Relaxed structures: ZrTa2C3

In ZrTa2C3, every Ta atom was replaced by Nb or Hf. Each began in the structure of ZrTa2C3, and the atoms and the lattice relaxed within its symmetry.

ZrTa2C3 (P-3m1), relaxed in PBEsol (VASP):
{"group": "P-3m1", "cell": {"a": 3.189, "c": 7.828}, "sites": [["C", "1a", 0, 0, 0], ["C", "2d", "1/3", "2/3", 0.3216], ["Ta", "2d", "1/3", "2/3", 0.8378], ["Zr", "1b", 0, 0, 0.5]]}

ZrNb2C3 (P-3m1), relaxed in PBEsol (VASP):
{"group": "P-3m1", "cell": {"a": 3.195, "c": 7.825}, "sites": [["C", "1a", 0, 0, 0], ["C", "2d", "1/3", "2/3", 0.3233], ["Nb", "2d", "1/3", "2/3", 0.8393], ["Zr", "1b", 0, 0, 0.5]]}

ZrHf2C3 (P-3m1), relaxed in PBEsol (VASP):
{"group": "P-3m1", "cell": {"a": 3.272, "c": 8.013}, "sites": [["C", "1a", 0, 0, 0], ["C", "2d", "1/3", "2/3", 0.3301], ["Hf", "2d", "1/3", "2/3", 0.8346], ["Zr", "1b", 0, 0, 0.5]]}

ZrHf2C3 (P-3m1), held on the lattice of ZrTa2C3, relaxed in PBEsol (VASP):
{"group": "P-3m1", "cell": {"a": 3.189, "c": 7.828}, "sites": [["C", "1a", 0, 0, 0], ["C", "2d", "1/3", "2/3", 0.3303], ["Hf", "2d", "1/3", "2/3", 0.8346], ["Zr", "1b", 0, 0, 0.5]]}
